Monoclinic YLaAl2O6 from first principles

This crystal was modelled from YLuAl2O6 (P21/c; itself made from LaLuO3 by substitution) by replacing Lu by La.

Method
VASP relaxed the cell in r2SCAN, with PBE PAW potentials (O, Al, Y_sv, La), a 520 eV cutoff, Gaussian smearing of 0.02 eV. That geometry also served for the hybrid HSE06@PBE (GPAW). A copy was also relaxed with PBEsol (VASP).

Computing times, on virtual CPUs of a shared server
Method | k-points | One run
r2SCAN (VASP) | 5×4×3 | not given
r2SCAN (GPAW) | 5×4×3 | 59 min on 8 CPUs
PBEsol (VASP) | 5×4×3 | not given
LAK (VASP) | 5×4×3 | not given
HSE06@PBE (GPAW) | 3×2×2 | 3.7 min on 6 CPUs
One run is the wall time to compute the 20-atom cell from scratch, at fixed geometry with those k-points, plus any analysis of its bands, orbitals and charges, which differs between methods.

A machine-learned potential finds that this structure, once disturbed, distorts and gains at least 89 meV per atom.

Properties
Band gap (eV): r2SCAN gives 4.00, HSE06@PBE gives 5.03, PBEsol gives 3.26
Formation energy (eV/atom): r2SCAN gives −3.428, PBEsol gives −3.178
Volume per atom (Å³): r2SCAN gives 13.24, PBEsol gives 13.05
Harmonic-mean electron mass (m_e): r2SCAN gives 0.513, PBEsol gives 0.466
Harmonic-mean hole mass (m_e): r2SCAN gives 1.59, PBEsol gives 1.52

In r2SCAN the gap is direct; the valence edge is mainly O p.

Stability
At 0 K, the machine-learned potential SevenNet-l3i5 finds it unstable, with imaginary vibration at the zone centre (down to 87i cm⁻¹).

Structure
The crystal is monoclinic, P21/c (No. 14), with a = 5.271 Å, b = 5.375 Å, c = 10.575 Å, β = 117.9°. Its sites are O 4e (0.494, 0.351, 0.1030), 4e (0.232, 0.872, 0.0962), 4e (0.099, 0.271, 0.2686); Al 4e (0.207, 0.959, 0.2480); Y 2b (1/2, 0, 0); La 2c (0, 0, 1/2). La has 4 O at 2.32 to 2.44 Å; Y has 6 O at 2.19 to 2.67 Å; Al has 4 O at 1.73 to 1.84 Å.